Monoclinic MgCd2HgTe4 from first principles

This crystal was derived from MgSn2HgTe4 (P2/m) by replacing Sn by Cd.

Method
We optimised the atoms and lattice with plane-wave PBEsol in our DFT code, keeping the symmetry. For comparison we relaxed it with the machine-learned potential PET-OMat-S and r2SCAN (our DFT code).

Computing times, on virtual CPUs of a shared AMD EPYC server
Method | k-points | One run
PBEsol (our DFT code) | 5×8×5 | 76 s on 1 CPU
r2SCAN (our DFT code) | 5×8×5 | 75 s on 1 CPU
HSE06 (VASP) | 3×5×3 | not given
PET-OMat-S | n/a | under 1 s on 1 CPU
One run is the wall time to compute the 8-atom cell from scratch, at fixed geometry with those k-points, plus any analysis of its bands, orbitals and charges, which differs between methods.

A machine-learned potential finds that this structure, once disturbed, distorts and gains at least 38 meV per atom. The density of states is a broadened average over interpolated bands, and can be 20% or more from the value at the Fermi level itself.

Properties
Method | Formation energy (eV/atom) | Volume per atom (Å³) | Density of states at E_F (states/eV per atom) | Highest phonon at Γ (cm⁻¹)
PBEsol | −0.330 | 26.88 | 0.40 | 194
PET-OMat-S | −0.334 | 29.03 | n/a | 206
r2SCAN | −0.439 | 28.19 | 0.25 | 187

It has no band gap in PBEsol, and the states at the Fermi level are mainly Te p.

Stability
At 0 K, PBEsol finds a vibration that is very soft or unstable.

Structure
The crystal is monoclinic (P2/m). Its primitive cell in POSCAR format:
MgCd2HgTe4
1.0
7.3622 0 0.0609
0 4.2119 0
-2.543 0 6.9132
Mg Cd Te Hg
1 2 4 1
Direct
0 0 0
0.5 0.5 0
0.5 0 0.5
0.245 0 0.7484
0.755 0 0.2516
0.2545 0.5 0.24
0.7455 0.5 0.76
0 0.5 0.5